Orthorhombic Mg3CdS3Se from first principles

Mg3CdS3Se was modelled from Zn4S3Se (Amm2; itself made from ZnS by substitution) by replacing 25% of the Zn by Cd in an ordered pattern, then replacing Zn by Mg.

We optimised the atoms and lattice with plane-wave PBE in our DFT code, keeping the symmetry. We then ran the hybrid HSE06 (VASP) on the result. For comparison we relaxed it with the machine-learned potential PET-MAD-S 1.6.

Computing times, on virtual CPUs of a shared Intel Xeon (Granite Rapids) server
Method | k-points | One run
PBE (our DFT code) | 9×6×6 | 2.7 min on 1 CPU
HSE06 (VASP) | 5×3×3 | not given
PET-MAD-S 1.6 | n/a | under 1 s on 1 CPU
One run is the wall time to compute the 8-atom cell from scratch, at fixed geometry with those k-points, plus any analysis of its bands, orbitals and charges, which differs between methods.

The formation energy's elemental references include the S8 molecule.

The crystal is orthorhombic (Amm2). Its primitive cell in POSCAR format:
Mg3CdS3Se
1.0
4.1185 0 0
0 4.1302 5.8078
0 -4.1302 5.8078
S Cd Mg Se
3 1 3 1
Direct
0 0.1291 0.6136
0 0.6136 0.1291
0.5 0.6244 0.6244
0 0.9927 0.9927
0 0.5005 0.5005
0.5 0.5132 0.9936
0.5 0.9936 0.5132
0.5 0.1328 0.1328

Cd has 2 S at 2.55 and 2 Se at 2.62 Å.

At 0 K, PBE finds no imaginary vibration at the zone centre.

Band gap (eV): PBE gives 1.93, HSE06 gives 2.89
Formation energy (eV/atom): PBE gives −1.199, PET-MAD-S 1.6 gives −1.418
Volume per atom (Å³): PBE gives 24.70, PET-MAD-S 1.6 gives 24.18
Bulk modulus (GPa): PBE gives 52, PET-MAD-S 1.6 gives 56
Shear modulus (GPa): PBE gives 18, PET-MAD-S 1.6 gives 19
Debye temperature from elasticity (K): PBE gives 281, PET-MAD-S 1.6 gives 286

In PBE the gap is direct; the valence edge is mainly Se p; the conduction edge is mainly Mg s, Cd s and S s.